Orthorhombic Ti8InPbSn2 from first principles

This crystal was derived from Ti4GaSn (P-6m2) by replacing Ga by Pb, then replacing 50% of the Pb by In in an ordered pattern.

We optimised the atoms and lattice with plane-wave r2SCAN in VASP, keeping the symmetry. We then ran r2SCAN-L (VASP) on the result. For comparison we relaxed it with PBEsol (GPAW) and the machine-learned potential PET-OMAD-S.

Computing times, on virtual CPUs of a shared Intel Xeon server
Method | k-points | One run
r2SCAN (VASP) | 8×8×8 | not given
r2SCAN (GPAW) | 8×8×8 | 17 min on 8 CPUs
PBEsol (GPAW) | 8×8×8 | 6.2 min on 8 CPUs
r2SCAN-L (VASP) | 8×8×8 | not given
PET-OMAD-S | n/a | under 1 s on 1 CPU
One run is the wall time to compute the 12-atom cell from scratch, at fixed geometry with those k-points, plus any analysis of its bands, orbitals and charges, which differs between methods.

r2SCAN-L is an orbital-free form of r2SCAN, which takes the density's Laplacian in place of the kinetic energy density. The density of states is a broadened average over interpolated bands, and can be 20% or more from the value at the Fermi level itself.

{"space_group": "Imm2 (No. 44)", "abc_angstrom": [4.75, 11.327, 8.223], "angles": [90, 90, 90], "sites": [["Ti", "4d", 0, 0.2521, 0.0001], ["Ti", "2b", 0.5, 0, 0.1698], ["Ti", "2a", 0, 0, 0.6632], ["Ti", "4d", 0, 0.1264, 0.3343], ["Ti", "4d", 0, 0.3735, 0.3324], ["In", "2b", 0, 0.5, 0.0007], ["Pb", "2a", 0, 0, 0.9993], ["Sn", "4d", 0, 0.2498, 0.6667]]}

At 0 K, PET-OMAD-S finds no imaginary vibration in a supercell of 24 atoms. Its r2SCAN energy of mixing from Ti4PbSn and Ti4InSn in the P-6m2 structure is −4 meV/atom.

Method | Formation energy (eV/atom) | Volume per atom (Å³) | Bulk modulus (GPa) | Density of states within 0.4 eV of E_F (states/eV per atom)
r2SCAN | −0.273 | 18.44 | n/a | 0.88
PBEsol | −0.284 | 17.88 | n/a | 1.01
PET-OMAD-S | −0.276 | 17.96 | 107 | n/a
r2SCAN-L | n/a | n/a | n/a | 0.98

It has no band gap in r2SCAN, and the states at the Fermi level are mainly Ti d.